Relaxed structures: PdSn

Biaxial strain was applied to PdSn in the (010) plane. Positive strain is tensile. The atoms and the rest of the lattice relaxed, so that the only stress is the imposed one.

PdSn (Pnma), -0.5% biaxial strain in the (010) plane, relaxed in PBEsol (VASP):
{"group": "Pnma", "cell": {"a": 6.095, "b": 3.966, "c": 6.258}, "sites": [["Pd", "4c", 0.0125, 0.25, 0.8146], ["Sn", "4c", 0.188, 0.25, 0.4017]]}

PdSn (Pnma), +0.5% biaxial strain in the (010) plane, relaxed in PBEsol (VASP):
{"group": "Pnma", "cell": {"a": 6.156, "b": 3.909, "c": 6.321}, "sites": [["Pd", "4c", 0.0114, 0.25, 0.8143], ["Sn", "4c", 0.1889, 0.25, 0.4057]]}

PdSn (Pnma), +1% biaxial strain in the (010) plane, relaxed in PBEsol (VASP):
{"group": "Pnma", "cell": {"a": 6.187, "b": 3.876, "c": 6.353}, "sites": [["Pd", "4c", 0.0109, 0.25, 0.8142], ["Sn", "4c", 0.1892, 0.25, 0.4079]]}

PdSn (Pnma), +1% biaxial strain in the (010) plane, other dimensions held, relaxed in PBEsol (VASP):
{"group": "Pnma", "cell": {"a": 6.187, "b": 3.938, "c": 6.353}, "sites": [["Pd", "4c", 0.0107, 0.25, 0.813], ["Sn", "4c", 0.1903, 0.25, 0.4054]]}
